Relaxed structures: Ag2PbO2

The amount of Zn in Ag2PbO2 was varied, by putting it in place of one Ag atom (6-fold site) in cells of 20 and 10 atoms. In each cell the atoms and the lattice relaxed.

Zn substituting for Ag (6-fold site) in Ag2PbO2 (C2/c), 12.5% Zn, relaxed in PBE (VASP):
20
Lattice="3.3476 -3.1236 4.6169 -3.2494 3.2572 4.641 -6.1501 -6.2277 -0.1903" pbc="T T T"
Ag -0.033 -0.02 0.014
O -4.607 -5.435 0.946
Pb -4.587 -3.154 1.047
O -2.312 -3.104 1.126
Ag -7.756 -4.534 2.201
Ag -1.513 -1.524 2.267
Pb -4.589 -6.121 3.296
O -4.569 -3.84 3.397
O -0.713 0.057 3.408
Ag -6.213 -3.009 4.492
Ag -2.993 -3.027 4.52
Ag 0.161 -3.085 4.575
O -1.417 -2.209 5.653
O -5.287 -5.982 5.805
Pb -1.476 0.064 5.765
Zn -4.539 -4.571 6.801
Ag -4.67 -1.483 6.784
O -3.791 -3.159 7.796
Pb -1.452 -2.978 8.026
O -1.51 -0.705 8.138

Zn substituting for Ag (6-fold site) in Ag2PbO2 (C2/c), 25% Zn, relaxed in PBE (VASP):
10
Lattice="3.0437 3.0582 -4.5279 0.2396 -6.2595 -0.0537 -6.4123 0.0908 -0.0736" pbc="T T T"
O -1.534 -2.303 -3.548
Pb -1.584 -0.021 -3.438
O 0.761 0.119 -3.257
Ag 1.642 -1.601 -2.291
Zn 1.522 1.529 -2.264
O -3.89 -3.23 -1.399
Pb -1.545 -3.089 -1.217
O -1.595 -0.808 -1.107
Ag -3.206 0.045 -0.037
Ag 0 0 0
